Relaxed structures: TiSi

In TiSi, a fraction x of the Si atoms was replaced by Ge. Every composition used one cell of 8 atoms with 4 of these sites, and the atoms and the lattice relaxed.

TiSi (P21/m), relaxed in r2SCAN (our DFT code):
{"group": "P2_1/m", "cell": {"a": 3.51, "b": 3.594, "c": 4.996, "beta": 110.55}, "sites": [["Si", "2e", 0.4172, 0.75, 0.8343], ["Ti", "2e", 0.1439, 0.75, 0.2879]]}

TiSi (P21/m), relaxed in PBEsol (our DFT code):
{"group": "P2_1/m", "cell": {"a": 3.478, "b": 3.582, "c": 4.972, "beta": 110.46}, "sites": [["Si", "2e", 0.4166, 0.75, 0.833], ["Ti", "2e", 0.144, 0.75, 0.2882]]}

TiSi (P21/m), relaxed in HSE12s (our DFT code):
{"group": "P2_1/m", "cell": {"a": 3.483, "b": 3.575, "c": 4.97, "beta": 110.49}, "sites": [["Si", "2e", 0.4165, 0.25, 0.8331], ["Ti", "2e", 0.1445, 0.25, 0.2893]]}

TiSi (P21/m), relaxed in HSE06 (our DFT code):
{"group": "P2_1/m", "cell": {"a": 3.49, "b": 3.58, "c": 4.98, "beta": 110.5}, "sites": [["Si", "2e", 0.4164, 0.25, 0.8329], ["Ti", "2e", 0.1445, 0.25, 0.2892]]}

TiSi (started in P21/m), relaxed in LDA (CP2K):
{"group": "Cmcm", "cell": {"a": 3.458, "b": 9.244, "c": 3.54}, "sites": [["Si", "4c", 0, 0.4159, 0.25], ["Ti", "4c", 0, 0.1442, 0.25]]}

Ti4Si3Ge (Cm), relaxed in PBEsol (our DFT code):
{"group": "Cm", "cell": {"a": 7.009, "b": 7.202, "c": 5.001, "beta": 110.49}, "sites": [["Ge", "2a", 0.332, 0.5, 0.8256], ["Si", "2a", 0.333, 0, 0.8334], ["Si", "4b", 0.418, 0.2474, 0.1723], ["Ti", "2a", 0.1953, 0.5, 0.2815], ["Ti", "2a", 0.1975, 0, 0.2907], ["Ti", "4b", 0.0531, 0.2505, 0.7121]]}

Ti4Si3Ge (Cm), relaxed in LDA (CP2K):
{"group": "Cm", "cell": {"a": 6.962, "b": 7.116, "c": 4.961, "beta": 110.53}, "sites": [["Ge", "2a", 0.3315, 0.5, 0.8244], ["Si", "2a", 0.3328, 0, 0.8322], ["Si", "4b", 0.4183, 0.2476, 0.1733], ["Ti", "2a", 0.1955, 0.5, 0.282], ["Ti", "2a", 0.1976, 0, 0.2908], ["Ti", "4b", 0.053, 0.2504, 0.712]]}

Ti2SiGe (Pm), relaxed in r2SCAN (our DFT code):
{"group": "Pm", "cell": {"a": 3.565, "b": 3.633, "c": 5.058, "beta": 110.61}, "sites": [["Ge", "1a", 0.5866, 0, 0.1734], ["Si", "1b", 0.4114, 0.5, 0.8227], ["Ti", "1a", 0.8585, 0, 0.7165], ["Ti", "1b", 0.1435, 0.5, 0.2874]]}

Ti2SiGe (Pm), relaxed in PBEsol (our DFT code):
{"group": "Pm", "cell": {"a": 3.529, "b": 3.62, "c": 5.031, "beta": 110.51}, "sites": [["Ge", "1a", 0.587, 0, 0.1741], ["Si", "1b", 0.4112, 0.5, 0.8221], ["Ti", "1a", 0.8583, 0, 0.7162], ["Ti", "1b", 0.1436, 0.5, 0.2876]]}

Ti2SiGe (Pm), relaxed in HSE12s (our DFT code):
{"group": "Pm", "cell": {"a": 3.531, "b": 3.618, "c": 5.036, "beta": 110.52}, "sites": [["Ge", "1a", 0.5866, 0, 0.1733], ["Si", "1b", 0.4112, 0.5, 0.8221], ["Ti", "1a", 0.8574, 0, 0.7146], ["Ti", "1b", 0.1448, 0.5, 0.2899]]}

Ti2SiGe (Pm), relaxed in HSE06 (our DFT code):
{"group": "Pm", "cell": {"a": 3.538, "b": 3.623, "c": 5.045, "beta": 110.52}, "sites": [["Ge", "1a", 0.5867, 0, 0.1736], ["Si", "1b", 0.4111, 0.5, 0.8219], ["Ti", "1a", 0.8576, 0, 0.7149], ["Ti", "1b", 0.1446, 0.5, 0.2896]]}

Ti2SiGe (Pm), relaxed in LDA (CP2K):
{"group": "Pm", "cell": {"a": 3.502, "b": 3.577, "c": 4.988, "beta": 110.54}, "sites": [["Ge", "1a", 0.5876, 0, 0.1753], ["Si", "1b", 0.4107, 0.5, 0.8213], ["Ti", "1a", 0.858, 0, 0.7158], ["Ti", "1b", 0.1437, 0.5, 0.2875]]}

Ti4SiGe3 (Cm), relaxed in r2SCAN (our DFT code):
{"group": "Cm", "cell": {"a": 7.182, "b": 7.322, "c": 5.088, "beta": 110.65}, "sites": [["Ge", "2a", 0.329, 0, 0.812], ["Ge", "4b", 0.4199, 0.2524, 0.1801], ["Si", "2a", 0.3302, 0.5, 0.8237], ["Ti", "2a", 0.1941, 0, 0.2759], ["Ti", "2a", 0.1972, 0.5, 0.2901], ["Ti", "4b", 0.0548, 0.249, 0.719]]}

Ti4SiGe3 (Cm), relaxed in PBEsol (our DFT code):
{"group": "Cm", "cell": {"a": 7.103, "b": 7.292, "c": 5.059, "beta": 110.52}, "sites": [["Ge", "2a", 0.329, 0, 0.813], ["Ge", "4b", 0.4199, 0.2524, 0.18], ["Si", "2a", 0.3303, 0.5, 0.8231], ["Ti", "2a", 0.1947, 0, 0.2777], ["Ti", "2a", 0.197, 0.5, 0.2901], ["Ti", "4b", 0.0546, 0.2492, 0.718]]}

Ti4SiGe3 (Cm), relaxed in LDA (CP2K):
{"group": "Cm", "cell": {"a": 7.049, "b": 7.196, "c": 5.013, "beta": 110.57}, "sites": [["Ge", "2a", 0.3288, 0, 0.8129], ["Ge", "4b", 0.4201, 0.252, 0.1807], ["Si", "2a", 0.3302, 0.5, 0.8222], ["Ti", "2a", 0.1948, 0, 0.2786], ["Ti", "2a", 0.1973, 0.5, 0.2899], ["Ti", "4b", 0.0544, 0.2494, 0.7175]]}

TiGe (P21/m), relaxed in r2SCAN (our DFT code):
{"group": "P2_1/m", "cell": {"a": 3.619, "b": 3.691, "c": 5.114, "beta": 110.7}, "sites": [["Ge", "2e", 0.406, 0.75, 0.812], ["Ti", "2e", 0.1383, 0.75, 0.2768]]}

TiGe (P21/m), relaxed in PBEsol (our DFT code):
{"group": "P2_1/m", "cell": {"a": 3.573, "b": 3.674, "c": 5.086, "beta": 110.54}, "sites": [["Ge", "2e", 0.4068, 0.75, 0.8135], ["Ti", "2e", 0.1395, 0.75, 0.2793]]}

TiGe (P21/m), relaxed in HSE12s (our DFT code):
{"group": "P2_1/m", "cell": {"a": 3.576, "b": 3.678, "c": 5.095, "beta": 110.53}, "sites": [["Ge", "2e", 0.4073, 0.75, 0.8139], ["Ti", "2e", 0.1404, 0.75, 0.2813]]}

TiGe (P21/m), relaxed in LDA (CP2K):
{"group": "P2_1/m", "cell": {"a": 3.546, "b": 3.621, "c": 5.038, "beta": 110.6}, "sites": [["Ge", "2e", 0.4066, 0.75, 0.8133], ["Ti", "2e", 0.14, 0.75, 0.2801]]}
